Relaxed structures: CoNiGe4

One point defect at a time was put into CoNiGe4: Ni vacancy; Ge interstitial. The perfect cell has 24 atoms. Its lattice was held, and the atoms relaxed.

CoNiGe4 (Fmmm), relaxed in r2SCAN:
{"group": "Fmmm", "cell": {"a": 8.134, "b": 8.134, "c": 10.198}, "sites": [["Co", "8f", 0.25, 0.25, 0.25], ["Ge", "16m", 0, 0.1572, 0.1317], ["Ge", "16n", 0.1572, 0, 0.3685], ["Ni", "8e", 0.25, 0.25, 0]]}

CoNiGe4 (Fmmm), relaxed in r2SCAN+rVV10:
{"group": "Fmmm", "cell": {"a": 8.105, "b": 8.105, "c": 10.167}, "sites": [["Co", "8f", 0.25, 0.25, 0.25], ["Ge", "16m", 0, 0.1572, 0.1316], ["Ge", "16n", 0.1572, 0, 0.3686], ["Ni", "8e", 0.25, 0.25, 0]]}

A neutral Ni vacancy in CoNiGe4 (Fmmm), 24-atom cell, relaxed in r2SCAN:
{"group": "C2/m", "cell": {"a": 8.134, "b": 10.198, "c": 8.134, "beta": 90.0}, "sites": [["Co", "4g", 0, 0.2425, 0], ["Co", "4h", 0, 0.2494, 0.5], ["Ge", "8j", 0.0905, 0.3666, 0.2495], ["Ge", "8j", 0.0925, 0.1316, 0.7518], ["Ge", "8j", 0.2491, 0.3663, 0.5934], ["Ge", "8j", 0.2496, 0.1315, 0.0897], ["Ni", "2b", 0, 0.5, 0], ["Ni", "2c", 0, 0, 0.5], ["Ni", "2d", 0, 0.5, 0.5]]}

A neutral Ni vacancy in CoNiGe4 (Fmmm), 24-atom cell, relaxed in PBEsol:
{"group": "C2/m", "cell": {"a": 8.102, "b": 10.178, "c": 8.102, "beta": 90.0}, "sites": [["Co", "4g", 0, 0.2438, 0], ["Co", "4h", 0, 0.2492, 0.5], ["Ge", "8j", 0.09, 0.3667, 0.2495], ["Ge", "8j", 0.0915, 0.1312, 0.7523], ["Ge", "8j", 0.249, 0.1313, 0.089], ["Ge", "8j", 0.2493, 0.3666, 0.5926], ["Ni", "2b", 0, 0.5, 0], ["Ni", "2c", 0, 0, 0.5], ["Ni", "2d", 0, 0.5, 0.5]]}

A neutral Ni vacancy in CoNiGe4 (Fmmm), 24-atom cell, relaxed in r2SCAN+rVV10:
{"group": "C2/m", "cell": {"a": 8.105, "b": 10.167, "c": 8.105, "beta": 90.0}, "sites": [["Co", "4g", 0, 0.2426, 0], ["Co", "4h", 0, 0.2494, 0.5], ["Ge", "8j", 0.0904, 0.3667, 0.2495], ["Ge", "8j", 0.0925, 0.1312, 0.7521], ["Ge", "8j", 0.2492, 0.1311, 0.0896], ["Ge", "8j", 0.2492, 0.3664, 0.5934], ["Ni", "2b", 0, 0.5, 0], ["Ni", "2c", 0, 0, 0.5], ["Ni", "2d", 0, 0.5, 0.5]]}

A neutral Ge interstitial in CoNiGe4 (Fmmm), 24-atom cell, relaxed in r2SCAN (doubtful: the result may have an error that comes from the set-up or the analysis):
25
Lattice="2.8757 2.8757 -5.0988 2.8757 2.8757 5.0988 5.7514 -5.7514 0" pbc="T T T"
Ge 7.632 -0.626 -3.666
Ge 3.938 0.945 -3.611
Co 8.627 -2.775 -2.718
Co 5.755 0.054 -2.483
Ge 9.33 -0.822 -1.485
Ge 2.127 1.097 -1.358
Ge 6.642 -1.828 -1.272
Ge 3.798 -0.759 -1.293
Ge 4.817 2.073 -1.305
Ge 7.671 1.037 -1.237
Ge 5.828 -5.295 0.054
Ni 8.499 -2.735 0.054
Ni 2.917 -2.594 0.054
Ni 5.672 0.22 0.054
Ni 5.037 4.079 0.054
Ge 7.671 1.037 1.344
Ge 6.642 -1.828 1.379
Ge 3.798 -0.759 1.401
Ge 4.817 2.073 1.413
Ge 2.127 1.097 1.466
Ge 9.33 -0.822 1.593
Co 5.755 0.054 2.591
Co 8.627 -2.775 2.826
Ge 3.938 0.945 3.718
Ge 7.632 -0.626 3.774

A neutral Ge interstitial in CoNiGe4 (Fmmm), 24-atom cell, relaxed in PBEsol (doubtful: the result may have an error that comes from the set-up or the analysis):
25
Lattice="2.8647 2.8647 -5.0889 2.8647 2.8647 5.0889 5.7293 -5.7293 0" pbc="T T T"
Ge 7.611 -0.631 -3.664
Ge 3.922 0.965 -3.61
Co 8.596 -2.726 -2.699
Co 5.749 0.095 -2.475
Ge 9.307 -0.79 -1.465
Ge 2.114 1.102 -1.364
Ge 6.622 -1.81 -1.277
Ge 3.787 -0.764 -1.29
Ge 4.793 2.043 -1.315
Ge 7.642 1.062 -1.241
Ge 5.803 -5.34 0.054
Ni 8.437 -2.739 0.054
Ni 2.886 -2.647 0.054
Ni 5.66 0.165 0.054
Ni 4.99 3.97 0.054
Ge 7.642 1.062 1.348
Ge 6.622 -1.81 1.385
Ge 3.787 -0.764 1.398
Ge 4.793 2.043 1.422
Ge 2.114 1.102 1.471
Ge 9.307 -0.79 1.572
Co 5.749 0.095 2.582
Co 8.596 -2.726 2.806
Ge 3.922 0.965 3.717
Ge 7.611 -0.631 3.771

A neutral Ge interstitial in CoNiGe4 (Fmmm), 24-atom cell, relaxed in r2SCAN+rVV10 (doubtful: the result may have an error that comes from the set-up or the analysis):
25
Lattice="2.8656 2.8656 -5.0835 2.8656 2.8656 5.0835 5.7312 -5.7312 0" pbc="T T T"
Ge 7.609 -0.625 -3.658
Ge 3.921 0.944 -3.599
Co 8.597 -2.757 -2.706
Co 5.74 0.066 -2.474
Ge 9.3 -0.81 -1.477
Ge 2.119 1.093 -1.354
Ge 6.62 -1.818 -1.267
Ge 3.783 -0.759 -1.288
Ge 4.799 2.061 -1.302
Ge 7.646 1.041 -1.233
Ge 5.809 -5.289 0.054
Ni 8.466 -2.731 0.054
Ni 2.896 -2.608 0.054
Ni 5.653 0.204 0.054
Ni 5.013 4.049 0.054
Ge 7.646 1.041 1.34
Ge 6.62 -1.818 1.374
Ge 3.783 -0.759 1.395
Ge 4.799 2.061 1.409
Ge 2.119 1.093 1.461
Ge 9.3 -0.81 1.585
Co 5.74 0.066 2.581
Co 8.597 -2.757 2.813
Ge 3.921 0.944 3.706
Ge 7.609 -0.625 3.765
